Relaxed structures: Co2PtNiSi4

In Co2PtNiSi4, every Co atom was replaced by Fe, Ru, Pd or Ir. Each began in the structure of Co2PtNiSi4, and the atoms and the lattice relaxed within its symmetry.

Co2PtNiSi4 (Amm2), spin-polarized, relaxed in PBEsol (VASP):
{"group": "Amm2", "cell": {"a": 3.342, "b": 5.931, "c": 9.602}, "sites": [["Co", "4e", 0.5, 0.2369, 0.1642], ["Ni", "2a", 0, 0, 0.3319], ["Pt", "2a", 0, 0, 0.8295], ["Si", "2a", 0, 0, 0.0855], ["Si", "2a", 0, 0, 0.5774], ["Si", "4e", 0.5, 0.236, 0.4237]]}

Fe2PtNiSi4 (Amm2), spin-polarized, relaxed in PBEsol (VASP):
{"group": "Amm2", "cell": {"a": 3.17, "b": 6.227, "c": 9.758}, "sites": [["Fe", "4e", 0.5, 0.2405, 0.164], ["Ni", "2a", 0, 0, 0.3315], ["Pt", "2a", 0, 0, 0.8301], ["Si", "2a", 0, 0, 0.0822], ["Si", "2a", 0, 0, 0.5762], ["Si", "4e", 0.5, 0.2369, 0.426]]}

Ru2PtNiSi4 (Amm2), relaxed in PBEsol (VASP):
{"group": "Amm2", "cell": {"a": 3.427, "b": 5.98, "c": 10.086}, "sites": [["Ni", "2a", 0, 0, 0.3384], ["Pt", "2a", 0, 0, 0.8401], ["Ru", "4e", 0.5, 0.2483, 0.1631], ["Si", "2a", 0, 0, 0.0801], ["Si", "2a", 0, 0, 0.572], ["Si", "4e", 0.5, 0.2367, 0.4216]]}

Pd2PtNiSi4 (Amm2), relaxed in PBEsol (VASP):
{"group": "Amm2", "cell": {"a": 3.415, "b": 6.386, "c": 9.84}, "sites": [["Ni", "2a", 0, 0, 0.3362], ["Pd", "4e", 0.5, 0.2416, 0.1687], ["Pt", "2a", 0, 0, 0.8349], ["Si", "2a", 0, 0, 0.0811], ["Si", "2a", 0, 0, 0.5726], ["Si", "4e", 0.5, 0.2363, 0.4189]]}

Ir2PtNiSi4 (Amm2), held on the lattice of Co2PtNiSi4, relaxed in r2SCAN (VASP):
{"group": "Amm2", "cell": {"a": 3.363, "b": 5.918, "c": 9.618}, "sites": [["Ir", "4e", 0.5, 0.2407, 0.1665], ["Ni", "2a", 0, 0, 0.3376], ["Pt", "2a", 0, 0, 0.839], ["Si", "2a", 0, 0, 0.0788], ["Si", "2a", 0, 0, 0.571], ["Si", "4e", 0.5, 0.2325, 0.4203]]}

Ir2PtNiSi4 (Amm2), held on the lattice of Co2PtNiSi4, relaxed in PBEsol (VASP):
{"group": "Amm2", "cell": {"a": 3.343, "b": 5.93, "c": 9.602}, "sites": [["Ir", "4e", 0.5, 0.2397, 0.1672], ["Ni", "2a", 0, 0, 0.3374], ["Pt", "2a", 0, 0, 0.8376], ["Si", "2a", 0, 0, 0.0781], ["Si", "2a", 0, 0, 0.5714], ["Si", "4e", 0.5, 0.2335, 0.4205]]}
